Relaxed structures: La6InSn2

Films of La6InSn2 with (10-10) faces were cut to different thicknesses. Each has the bulk's composition, and bare surfaces. Indices refer to the conventional cell of the ordered crystal (P-62m). The in-plane lattice was held at the bulk's, and all atoms relaxed.

La6InSn2 (P-62m), relaxed in r2SCAN+D3(BJ)-ATM:
{"group": "P-62m", "cell": {"a": 8.727, "c": 4.56}, "sites": [["In", "1a", 0, 0, 0], ["La", "3f", 0, 0.4182, 0], ["La", "3g", 0, 0.7288, 0.5], ["Sn", "2d", "1/3", "2/3", 0.5]]}

The (10-10) surface of La6InSn2 (P-62m), 7.5 Å film, relaxed in r2SCAN:
9
Lattice="4.6014 0 0 0 8.7578 0 0 0 19.1983" pbc="T T F"
La 0 2.156 6.551
Sn 2.301 0.096 7.124
La 2.301 5.664 7.682
La 2.301 2.191 9.599
In 0 4.496 9.599
La 0 8.131 9.599
La 2.301 5.664 11.516
Sn 2.301 0.096 12.075
La 0 2.156 12.647

The (10-10) surface of La6InSn2 (P-62m), 7.5 Å film, relaxed in PBEsol:
9
Lattice="4.4126 0 0 0 8.6793 0 0 0 19.1983" pbc="T T F"
La 0 2.277 6.715
Sn 2.206 0.067 7.095
La 2.206 5.617 7.649
La 2.206 2.06 9.599
In 0 4.408 9.599
La 0 7.987 9.599
La 2.206 5.617 11.549
Sn 2.206 0.067 12.103
La 0 2.277 12.483

The (10-10) surface of La6InSn2 (P-62m), 15.0 Å film, relaxed in r2SCAN:
18
Lattice="4.6014 0 0 0 8.7578 0 0 0 26.7157" pbc="T T F"
La 0 1.988 6.836
La 2.301 5.477 7.154
Sn 2.301 8.626 7.51
In 0 4.583 9.246
La 2.301 2.281 9.735
La 0 8.073 9.794
La 2.301 5.688 11.386
Sn 2.301 0.093 12.286
La 0 2.601 12.815
La 0 6.98 13.9
Sn 2.301 4.472 14.43
La 2.301 1.309 15.33
La 0 3.694 16.921
La 2.301 6.66 16.98
In 0 0.204 17.469
Sn 2.301 4.247 19.206
La 2.301 1.098 19.562
La 0 6.367 19.879

The (10-10) surface of La6InSn2 (P-62m), 15.0 Å film, relaxed in PBEsol:
18
Lattice="4.4126 0 0 0 8.6793 0 0 0 26.7157" pbc="T T F"
La 0 2.159 6.861
La 2.206 5.468 7.229
Sn 2.206 8.621 7.418
In 0 4.505 9.33
La 0 7.924 9.743
La 2.206 2.155 9.757
La 2.206 5.596 11.479
Sn 2.206 0.055 12.243
La 0 2.575 12.755
La 0 6.915 13.961
Sn 2.206 4.395 14.473
La 2.206 1.256 15.236
La 0 3.584 16.972
La 2.206 6.494 16.959
In 0 0.165 17.385
Sn 2.206 4.281 19.298
La 2.206 1.128 19.486
La 0 6.498 19.855

The (10-10) surface of La6InSn2 (P-62m), 22.6 Å film, relaxed in r2SCAN:
27
Lattice="4.6014 0 0 0 8.7578 0 0 0 34.2331" pbc="T T F"
La 0 1.901 6.77
La 2.301 5.407 7.142
Sn 2.301 8.551 7.443
In 0 4.528 9.244
La 2.301 2.223 9.662
La 0 8.038 9.747
La 2.301 5.66 11.375
Sn 2.301 0.091 12.218
La 0 2.646 12.762
La 0 7.003 13.991
Sn 2.301 4.483 14.462
La 2.301 1.305 15.205
La 0 3.911 17.117
La 2.301 6.336 17.117
In 0 8.687 17.117
La 2.301 1.305 19.028
Sn 2.301 4.483 19.771
La 0 7.003 20.242
La 0 2.646 21.471
Sn 2.301 0.091 22.015
La 2.301 5.66 22.858
La 0 8.038 24.486
La 2.301 2.223 24.571
In 0 4.528 24.989
Sn 2.301 8.551 26.79
La 2.301 5.407 27.091
La 0 1.901 27.463

The (10-10) surface of La6InSn2 (P-62m), 22.6 Å film, relaxed in PBEsol:
27
Lattice="4.4126 0 0 0 8.6793 0 0 0 34.2331" pbc="T T F"
La 0 2.146 6.832
La 2.206 5.454 7.244
Sn 2.206 8.616 7.381
In 0 4.469 9.338
La 2.206 2.121 9.746
La 0 7.891 9.713
La 2.206 5.527 11.512
Sn 2.206 0 12.189
La 0 2.563 12.791
La 0 6.929 14.055
Sn 2.206 4.413 14.561
La 2.206 1.262 15.113
In 0 0.032 17.117
La 0 3.677 17.117
La 2.206 6.339 17.117
La 2.206 1.262 19.12
Sn 2.206 4.413 19.672
La 0 6.929 20.178
La 0 2.563 21.442
Sn 2.206 0 22.044
La 2.206 5.527 22.721
La 2.206 2.121 24.487
La 0 7.891 24.52
In 0 4.469 24.895
Sn 2.206 8.616 26.852
La 2.206 5.454 26.989
La 0 2.146 27.401

The (10-10) surface of La6InSn2 (P-62m), 22.6 Å film, relaxed in r2SCAN+D3(BJ)-ATM:
27
Lattice="4.5599 0 0 0 8.7272 0 0 0 34.2331" pbc="T T F"
La 0 1.939 6.792
La 2.28 5.401 7.144
Sn 2.28 8.541 7.451
In 0 4.515 9.259
La 2.28 2.206 9.696
La 0 7.99 9.758
La 2.28 5.622 11.409
Sn 2.28 0.071 12.221
La 0 2.625 12.777
La 0 6.977 14.01
Sn 2.28 4.464 14.484
La 2.28 1.299 15.187
La 0 3.872 17.117
La 2.28 6.324 17.117
In 0 8.683 17.117
La 2.28 1.299 19.046
Sn 2.28 4.464 19.75
La 0 6.977 20.223
La 0 2.625 21.457
Sn 2.28 0.071 22.012
La 2.28 5.622 22.824
La 2.28 2.206 24.538
La 0 7.99 24.475
In 0 4.515 24.974
Sn 2.28 8.541 26.782
La 2.28 5.401 27.089
La 0 1.939 27.441
